Relaxed structures: NbIrGe

Films of NbIrGe with (010) faces were cut to different thicknesses. Each has the bulk's composition, and bare surfaces. The in-plane lattice was held at the bulk's, and all atoms relaxed.

The (010) surface of NbIrGe (Pnma), 3.9 Å film, relaxed in PBE (Quantum ESPRESSO):
12
Lattice="7.4586 0 0 0 6.4981 0 0 0 14.9614" pbc="T T F"
Ge 2.847 1.775 5.955
Ge 0.883 5.024 5.955
Ir 0.404 1.102 6.762
Ir 3.325 4.351 6.762
Nb 5.089 0.175 6.987
Nb 6.099 3.424 6.987
Nb 1.359 3.074 7.974
Nb 2.37 6.323 7.974
Ir 4.133 2.147 8.2
Ir 7.055 5.396 8.2
Ge 6.576 1.474 9.006
Ge 4.612 4.723 9.006

The (010) surface of NbIrGe (Pnma), 5.9 Å film, relaxed in PBE (Quantum ESPRESSO):
18
Lattice="7.4586 0 0 0 6.4981 0 0 0 16.9228" pbc="T T F"
Ge 2.858 1.851 6.151
Ge 0.872 5.1 6.151
Ir 0.559 1.073 6.577
Ir 3.17 4.322 6.577
Nb 4.62 0 6.783
Nb 6.568 3.249 6.783
Ge 6.464 1.278 8.461
Ir 4.145 2.188 8.461
Nb 1.383 3.217 8.461
Ge 4.724 4.527 8.461
Ir 7.043 5.437 8.461
Nb 2.347 6.466 8.461
Nb 4.62 0 10.14
Nb 6.568 3.249 10.14
Ir 0.559 1.073 10.346
Ir 3.17 4.322 10.346
Ge 2.858 1.851 10.772
Ge 0.872 5.1 10.772

The (010) surface of NbIrGe (Pnma), 7.8 Å film, relaxed in PBE (Quantum ESPRESSO):
24
Lattice="7.4586 0 0 0 6.4981 0 0 0 18.8843" pbc="T T F"
Ge 2.767 1.74 6.025
Ge 0.962 4.99 6.025
Ir 0.424 0.991 6.698
Ir 3.306 4.24 6.698
Nb 4.99 0.223 6.816
Nb 6.198 3.472 6.816
Nb 1.316 3.043 8.143
Nb 2.413 6.292 8.143
Ir 4.185 2.194 8.246
Ir 7.003 5.443 8.246
Ge 6.526 1.532 8.696
Ge 4.662 4.781 8.696
Ge 2.797 1.717 10.189
Ge 0.932 4.966 10.189
Ir 0.455 1.055 10.638
Ir 3.274 4.304 10.638
Nb 5.046 0.206 10.741
Nb 6.142 3.455 10.741
Nb 1.261 3.026 12.068
Nb 2.469 6.275 12.068
Ir 4.153 2.258 12.187
Ir 7.035 5.507 12.187
Ge 6.496 1.509 12.86
Ge 4.692 4.758 12.86
